Hexagonal PtMo2Se2Te4 from first principles

PtMo2Se2Te4 was derived from WMo2Se2Te4 (P-6m2) by replacing W by Pt.

How was it computed?
The geometry is from r2SCAN+rVV10 (VASP, 450 eV cutoff) under symmetry constraints.

Computing times, on virtual CPUs of a shared Intel Xeon server
Method | k-points | One run
r2SCAN+rVV10 (VASP) | 11×11×2 | not given
OFR2 (VASP) | 11×11×2 | not given
HSE06 (VASP) | 6×6×1 | not given
PBEsol+DMFT (w2dynamics) | 12×12×2 | 8.5 min on 8 CPUs
One run is the wall time to compute the 9-atom cell from scratch, at fixed geometry with those k-points, plus any analysis of its bands, orbitals and charges, which differs between methods. DMFT's k-points and times are for primitive cells, which can have fewer atoms, and one run covers its bands and all the iterations of its loop.

The density of states is a broadened average over interpolated bands, and can be 20% or more from the value at the Fermi level itself.

What does the calculation predict?
Property | r2SCAN+rVV10
Formation energy (eV/atom) | −0.169
Volume per atom (Å³) | 25.36
Density of states at E_F (states/eV per atom) | 0.36

It has no band gap in r2SCAN+rVV10, and the states at the Fermi level are mainly Se p and Pt d. Dynamical mean-field theory (PBEsol+DMFT in w2dynamics; U = 3.2 eV and J = 0.53 eV on Mo d; a static U of 3 eV on Se p and 2 eV on Te p) describes the paramagnet at 600 K. Such results depend on U and J, and some true Mott insulators stay metals. The paramagnet is a Fermi liquid. It has a mass enhancement of 1.0 and no large unscreened d moment.

Where are the atoms?
The crystal is hexagonal (P-6m2). Its primitive cell in JSON:
{"lattice_angstrom": [[3.5572, 0.0, 0.0], [-1.7786, 3.0807, 0.0], [0.0, 0.0, 20.8255]], "species": ["Se", "Se", "Mo", "Mo", "Te", "Te", "Te", "Te", "Pt"], "fractional": [[0.3333, 0.6667, 0.0722], [0.3333, 0.6667, 0.9278], [0.3333, 0.6667, 0.3124], [0.3333, 0.6667, 0.6876], [0.0, 0.0, 0.2264], [0.0, 0.0, 0.7736], [0.0, 0.0, 0.3985], [0.0, 0.0, 0.6015], [0.0, 0.0, 0.0]]}